Relaxed structures: CoPdSn2

Films of CoPdSn2 with (10-10) faces were cut to different thicknesses. Each has the bulk's composition, and bare surfaces. The in-plane lattice was held at the bulk's, and all atoms relaxed.

CoPdSn2 (P-3m1), relaxed in PBEsol (GPAW):
{"group": "P-3m1", "cell": {"a": 3.937, "c": 5.366}, "sites": [["Co", "1a", 0, 0, 0], ["Pd", "1b", 0, 0, 0.5], ["Sn", "2d", "1/3", "2/3", 0.2243]]}

The (10-10) surface of CoPdSn2 (P-3m1), 3.4 Å film, spin-polarized, relaxed in PBEsol (GPAW):
4
Lattice="3.9368 0 0 0 5.3663 0 0 0 15.2738" pbc="T T F"
Sn 0 1.235 6.749
Co 1.968 0 7.637
Pd 1.968 2.683 7.637
Sn 0 4.131 8.525

The (10-10) surface of CoPdSn2 (P-3m1), 6.8 Å film, relaxed in PBEsol (GPAW):
8
Lattice="3.9368 0 0 0 5.3663 0 0 0 18.6845" pbc="T T F"
Sn 0 1.206 6.765
Pd 1.968 2.743 7.638
Co 1.968 5.365 7.661
Sn 0 4.154 8.789
Sn 1.968 1.212 9.895
Co 0 0.001 11.024
Pd 0 2.623 11.047
Sn 1.968 4.16 11.919

The (10-10) surface of CoPdSn2 (P-3m1), 10.2 Å film, relaxed in PBEsol (GPAW):
12
Lattice="3.9368 0 0 0 5.3663 0 0 0 22.0952" pbc="T T F"
Sn 0 1.196 6.755
Pd 1.968 2.734 7.624
Co 1.968 5.356 7.649
Sn 0 4.149 8.782
Sn 1.968 1.199 9.886
Co 0 0 11.048
Pd 0 2.683 11.048
Sn 1.968 4.168 12.209
Sn 0 1.217 13.313
Co 1.968 0.011 14.446
Pd 1.968 2.633 14.471
Sn 0 4.171 15.34

The (10-10) surface of CoPdSn2 (P-3m1), 13.6 Å film, relaxed in PBEsol (GPAW):
16
Lattice="3.9368 0 0 0 5.3663 0 0 0 25.5059" pbc="T T F"
Sn 0 1.215 6.732
Co 1.968 0.008 7.646
Pd 1.968 2.745 7.623
Sn 0 4.155 8.785
Sn 1.968 1.211 9.883
Co 0 0.009 11.045
Pd 0 2.681 11.049
Sn 1.968 4.166 12.186
Sn 0 1.2 13.32
Pd 1.968 2.685 14.457
Co 1.968 5.357 14.461
Sn 0 4.155 15.623
Sn 1.968 1.212 16.721
Pd 0 2.621 17.883
Co 0 5.359 17.86
Sn 1.968 4.152 18.774
